Relaxed structures: Ca3Al2As4

In Ca3Al2As4, a fraction x of the Al atoms was replaced by Ga. Every composition used one cell of 18 atoms with 4 of these sites, and the atoms and the lattice relaxed.

Ca3Al2As4 (C2/c), relaxed in LDA (CP2K):
{"group": "C2/c", "cell": {"a": 12.779, "b": 9.968, "c": 6.491, "beta": 91.44}, "sites": [["Al", "8f", 0.204, 0.1246, 0.5894], ["As", "8f", 0.1097, 0.3306, 0.4751], ["As", "8f", 0.1537, 0.0902, 0.9419], ["Ca", "4e", 0, 0.0989, 0.25], ["Ca", "8f", 0.1212, 0.3731, 0.9758]]}

Ca6Al3GaAs8 (P1), relaxed in PBEsol (our DFT code):
18
Lattice="0.1486 -6.4517 -5.0377 0.1595 -6.444 5.028 -6.552 0.0077 -0.0072" pbc="T T T"
Ca -1.497 -6.448 -4.033
As -2.92 -7.857 -1.722
As -0.039 -5.039 -1.707
Al -2.446 -10.26 -1.263
Ca -6.183 -8.012 -1.295
Ca -3.32 -4.86 -1.272
Al -0.512 -2.644 -1.264
As -0.123 -10.911 -0.911
As -2.823 -1.953 -0.924
As -3.4 -10.911 0.899
As -6.145 -1.99 0.896
Al -5.723 -10.261 1.242
Ga -3.81 -2.616 1.226
Ca -2.945 -8.013 1.254
Ca -0.035 -4.89 1.282
As -6.2 -7.86 1.692
As -3.313 -5.025 1.711
Ca -4.762 -6.44 4.037

Ca6Al3GaAs8 (P1), relaxed in LDA (CP2K):
18
Lattice="0.1547 -6.3917 -4.9936 0.1669 -6.3836 4.9836 -6.4896 0.0161 -0.008" pbc="T T T"
Ca -1.477 -6.385 -3.993
As -2.883 -7.777 -1.701
As -0.029 -4.993 -1.688
Al -2.406 -10.163 -1.25
Ca -6.118 -7.926 -1.284
Ca -3.277 -4.813 -1.259
Al -0.506 -2.618 -1.253
As -0.103 -10.812 -0.905
As -2.795 -1.925 -0.923
As -3.35 -10.808 0.893
As -6.094 -1.96 0.889
Al -5.652 -10.159 1.229
Ca -2.913 -7.932 1.239
Ga -3.775 -2.584 1.212
Ca -0.023 -4.847 1.269
As -6.134 -7.779 1.671
As -3.27 -4.977 1.693
Ca -4.708 -6.375 3.998

Ca3AlGaAs4 (C2), relaxed in PBEsol (our DFT code):
{"group": "C2", "cell": {"a": 12.9, "b": 10.073, "c": 6.55, "beta": 91.58}, "sites": [["Al", "4c", 0.2051, 0.125, 0.3382], ["As", "4c", 0.1091, 0.6696, 0.7254], ["As", "4c", 0.1104, 0.3297, 0.2264], ["As", "4c", 0.1517, 0.091, 0.6882], ["As", "4c", 0.1545, 0.9095, 0.1952], ["Ca", "2a", 0, 0.0973, 0], ["Ca", "2b", 0, 0.8986, 0.5], ["Ca", "4c", 0.121, 0.3738, 0.7309], ["Ca", "4c", 0.1231, 0.6259, 0.2238], ["Ga", "4c", 0.2028, 0.8775, 0.8413]]}

Ca3AlGaAs4 (C2), relaxed in LDA (CP2K):
{"group": "C2", "cell": {"a": 12.78, "b": 9.986, "c": 6.489, "beta": 91.74}, "sites": [["Al", "4c", 0.205, 0.1249, 0.3386], ["As", "4c", 0.1089, 0.6689, 0.7256], ["As", "4c", 0.1102, 0.33, 0.2272], ["As", "4c", 0.1512, 0.0916, 0.6884], ["As", "4c", 0.1541, 0.9093, 0.1966], ["Ca", "2a", 0, 0.0975, 0], ["Ca", "2b", 0, 0.898, 0.5], ["Ca", "4c", 0.1209, 0.374, 0.7319], ["Ca", "4c", 0.123, 0.6257, 0.2244], ["Ga", "4c", 0.2026, 0.8778, 0.842]]}

Ca6AlGa3As8 (P1), relaxed in PBEsol (our DFT code):
18
Lattice="0.1787 -6.4386 -5.0382 0.1633 -6.4441 5.0447 -6.5552 0.025 0.0101" pbc="T T T"
Ca -1.467 -6.434 -4.018
As -2.905 -7.839 -1.697
As -0.013 -5.024 -1.72
Al -2.425 -10.238 -1.253
Ca -3.317 -4.85 -1.272
Ca -6.197 -8.006 -1.234
Ga -0.524 -2.623 -1.224
As -0.116 -10.937 -0.922
As -2.846 -1.954 -0.911
As -3.345 -10.883 0.916
As -6.12 -1.933 0.945
Ga -5.679 -10.252 1.238
Ga -3.798 -2.607 1.247
Ca -2.923 -7.995 1.283
Ca 0.005 -4.864 1.259
As -6.193 -7.845 1.741
As -3.295 -5.012 1.717
Ca -4.761 -6.425 4.054

Ca6AlGa3As8 (P1), relaxed in LDA (CP2K):
18
Lattice="0.1868 -6.38 -4.995 0.1707 -6.3856 5.0017 -6.4946 0.0343 0.0105" pbc="T T T"
Ca -1.445 -6.374 -3.98
As -2.872 -7.762 -1.676
As -0.004 -4.982 -1.701
Ca -3.262 -4.802 -1.259
Al -2.387 -10.143 -1.241
Ca -6.136 -7.923 -1.219
Ga -0.519 -2.597 -1.21
As -0.101 -10.844 -0.919
As -2.823 -1.924 -0.909
As -3.291 -10.783 0.912
As -6.068 -1.899 0.944
Ga -5.608 -10.152 1.225
Ca 0.031 -4.822 1.245
Ga -3.763 -2.576 1.233
Ca -2.897 -7.915 1.27
As -6.129 -7.762 1.721
As -3.253 -4.964 1.699
Ca -4.71 -6.359 4.02

Ca3Ga2As4 (C2/c), relaxed in PBEsol (our DFT code):
{"group": "C2/c", "cell": {"a": 12.879, "b": 10.093, "c": 6.56, "beta": 91.9}, "sites": [["As", "8f", 0.1104, 0.3295, 0.4773], ["As", "8f", 0.1517, 0.092, 0.9419], ["Ca", "4e", 0, 0.1003, 0.25], ["Ca", "8f", 0.1227, 0.3753, 0.9806], ["Ga", "8f", 0.2032, 0.1218, 0.5909]]}

Ca3Ga2As4 (C2/c), relaxed in LDA (CP2K):
{"group": "C2/c", "cell": {"a": 12.758, "b": 10.009, "c": 6.502, "beta": 92.08}, "sites": [["As", "8f", 0.11, 0.3301, 0.4782], ["As", "8f", 0.1511, 0.0926, 0.9428], ["Ca", "4e", 0, 0.1008, 0.25], ["Ca", "8f", 0.1227, 0.3756, 0.9814], ["Ga", "8f", 0.2031, 0.1215, 0.5915]]}
